Relaxed structures: In4Al2NSb5

In In4Al2NSb5, every In atom was replaced by Ga or As. Each began in the structure of In4Al2NSb5, and the atoms and the lattice relaxed within its symmetry.

Ga4Al2NSb5 (Pm), unstable to distortion according to a learned potential, relaxed in PBEsol (VASP):
{"group": "Pm", "cell": {"a": 7.213, "b": 4.158, "c": 10.168, "beta": 90.09}, "sites": [["Al", "1a", 0.337, 0, 0.6822], ["Al", "1b", 0.8246, 0.5, 0.6499], ["Ga", "1a", 0.6671, 0, 0.277], ["Ga", "1a", 0.9371, 0, 0.0208], ["Ga", "1b", 0.165, 0.5, 0.3323], ["Ga", "1b", 0.5612, 0.5, 0.0345], ["N", "1a", 0.6744, 0, 0.0847], ["Sb", "1a", 0.3483, 0, 0.4165], ["Sb", "1a", 0.9871, 0, 0.7567], ["Sb", "1b", 0.1683, 0.5, 0.0784], ["Sb", "1b", 0.5124, 0.5, 0.7755], ["Sb", "1b", 0.8175, 0.5, 0.3917]]}

As4Al2NSb5 (Pm), unstable to distortion according to a learned potential, relaxed in PBEsol (VASP):
{"group": "Pm", "cell": {"a": 7.24, "b": 4.339, "c": 9.795, "beta": 102.04}, "sites": [["Al", "1a", 0.2505, 0, 0.6998], ["Al", "1b", 0.7304, 0.5, 0.6353], ["As", "1a", 0.6225, 0, 0.2341], ["As", "1a", 0.9826, 0, 0.0426], ["As", "1b", 0.1969, 0.5, 0.3359], ["As", "1b", 0.6676, 0.5, 0.036], ["N", "1a", 0.7138, 0, 0.0645], ["Sb", "1a", 0.3863, 0, 0.4636], ["Sb", "1a", 0.9128, 0, 0.7589], ["Sb", "1b", 0.2671, 0.5, 0.0753], ["Sb", "1b", 0.4529, 0.5, 0.7791], ["Sb", "1b", 0.8166, 0.5, 0.3749]]}

As4Al2NSb5 (Pm), held on the lattice of In4Al2NSb5, relaxed in r2SCAN (VASP):
{"group": "Pm", "cell": {"a": 7.562, "b": 4.36, "c": 10.682, "beta": 90.38}, "sites": [["Al", "1a", 0.298, 0, 0.697], ["Al", "1b", 0.7904, 0.5, 0.6556], ["As", "1a", 0.6383, 0, 0.2365], ["As", "1a", 0.9644, 0, 0.0178], ["As", "1b", 0.1675, 0.5, 0.346], ["As", "1b", 0.6159, 0.5, 0.0325], ["N", "1a", 0.7183, 0, 0.0667], ["Sb", "1a", 0.3529, 0, 0.446], ["Sb", "1a", 0.9553, 0, 0.7551], ["Sb", "1b", 0.2259, 0.5, 0.0861], ["Sb", "1b", 0.4771, 0.5, 0.7763], ["Sb", "1b", 0.7961, 0.5, 0.3844]]}

As4Al2NSb5 (Pm), held on the lattice of In4Al2NSb5, relaxed in PBEsol (VASP):
{"group": "Pm", "cell": {"a": 7.526, "b": 4.325, "c": 10.657, "beta": 90.2}, "sites": [["Al", "1a", 0.3009, 0, 0.6961], ["Al", "1b", 0.7878, 0.5, 0.6552], ["As", "1a", 0.6318, 0, 0.2352], ["As", "1a", 0.971, 0, 0.0163], ["As", "1b", 0.162, 0.5, 0.3467], ["As", "1b", 0.6229, 0.5, 0.0348], ["N", "1a", 0.7221, 0, 0.0646], ["Sb", "1a", 0.3569, 0, 0.4432], ["Sb", "1a", 0.9565, 0, 0.7538], ["Sb", "1b", 0.2268, 0.5, 0.0877], ["Sb", "1b", 0.4773, 0.5, 0.7814], ["Sb", "1b", 0.7839, 0.5, 0.385]]}
